Relaxed structures: W2RuB2

One point defect at a time was put into W2RuB2: B vacancy; Ru-on-W antisite. The perfect cell has 30 atoms. Its lattice was held, and the atoms relaxed.

W2RuB2 (P4/mbm), relaxed in r2SCAN (VASP):
{"group": "P4/mbm", "cell": {"a": 5.568, "c": 3.611}, "sites": [["B", "4h", 0.1167, 0.3833, 0.5], ["Ru", "2b", 0, 0, 0.5], ["W", "4g", 0.1709, 0.6709, 0]]}

A neutral B vacancy in W2RuB2 (P4/mbm), 30-atom cell, relaxed in r2SCAN (VASP):
{"group": "Amm2", "cell": {"a": 10.833, "b": 7.875, "c": 7.875}, "sites": [["B", "2a", 0, 0, 0.1214], ["B", "4c", 0.3306, 0, 0.8811], ["B", "4c", 0.3324, 0, 0.1155], ["B", "4d", 0, 0.1176, 0.5007], ["B", "8f", 0.3308, 0.1179, 0.4997], ["Ru", "4d", 0, 0.2448, 0.2495], ["Ru", "8f", 0.3322, 0.2494, 0.7486], ["W", "2b", 0.5, 0, 0.3267], ["W", "2b", 0.5, 0, 0.6693], ["W", "4c", 0.1581, 0, 0.6779], ["W", "4c", 0.1668, 0, 0.3288], ["W", "4e", 0.5, 0.1709, 0.998], ["W", "8f", 0.1615, 0.1693, 0.0008]]}

A neutral B vacancy in W2RuB2 (P4/mbm), 30-atom cell, relaxed in PBEsol (VASP):
{"group": "Amm2", "cell": {"a": 10.783, "b": 7.847, "c": 7.847}, "sites": [["B", "2a", 0, 0, 0.1201], ["B", "4c", 0.3308, 0, 0.8811], ["B", "4c", 0.3326, 0, 0.1161], ["B", "4d", 0, 0.1174, 0.5007], ["B", "8f", 0.3309, 0.118, 0.4997], ["Ru", "4d", 0, 0.2456, 0.2499], ["Ru", "8f", 0.3321, 0.2495, 0.7488], ["W", "2b", 0.5, 0, 0.3263], ["W", "2b", 0.5, 0, 0.6702], ["W", "4c", 0.1588, 0, 0.6778], ["W", "4c", 0.1665, 0, 0.3277], ["W", "4e", 0.5, 0.1719, 0.9981], ["W", "8f", 0.1618, 0.17, 0.0009]]}

A neutral Ru-on-W antisite in W2RuB2 (P4/mbm), 30-atom cell, relaxed in r2SCAN (VASP):
{"group": "Amm2", "cell": {"a": 10.833, "b": 7.875, "c": 7.875}, "sites": [["B", "2b", 0.5, 0, 0.1206], ["B", "2b", 0.5, 0, 0.887], ["B", "4c", 0.1658, 0, 0.8804], ["B", "4c", 0.167, 0, 0.115], ["B", "4e", 0.5, 0.1164, 0.5016], ["B", "8f", 0.1664, 0.1172, 0.5025], ["Ru", "2a", 0, 0, 0.6561], ["Ru", "4e", 0.5, 0.2485, 0.2533], ["Ru", "8f", 0.1642, 0.2478, 0.7486], ["W", "2a", 0, 0, 0.3159], ["W", "4c", 0.3293, 0, 0.3338], ["W", "4c", 0.3344, 0, 0.6745], ["W", "4d", 0, 0.1735, 0.9952], ["W", "8f", 0.3333, 0.1697, 0.002]]}

A neutral Ru-on-W antisite in W2RuB2 (P4/mbm), 30-atom cell, relaxed in PBEsol (VASP):
{"group": "Amm2", "cell": {"a": 10.783, "b": 7.847, "c": 7.847}, "sites": [["B", "2b", 0.5, 0, 0.1207], ["B", "2b", 0.5, 0, 0.8861], ["B", "4c", 0.1658, 0, 0.88], ["B", "4c", 0.1667, 0, 0.1153], ["B", "4e", 0.5, 0.1169, 0.5016], ["B", "8f", 0.1662, 0.1173, 0.5023], ["Ru", "2a", 0, 0, 0.6595], ["Ru", "4e", 0.5, 0.2485, 0.2532], ["Ru", "8f", 0.1642, 0.2478, 0.7485], ["W", "2a", 0, 0, 0.318], ["W", "4c", 0.3294, 0, 0.3323], ["W", "4c", 0.3342, 0, 0.6744], ["W", "4d", 0, 0.1739, 0.9957], ["W", "8f", 0.3333, 0.1704, 0.0018]]}
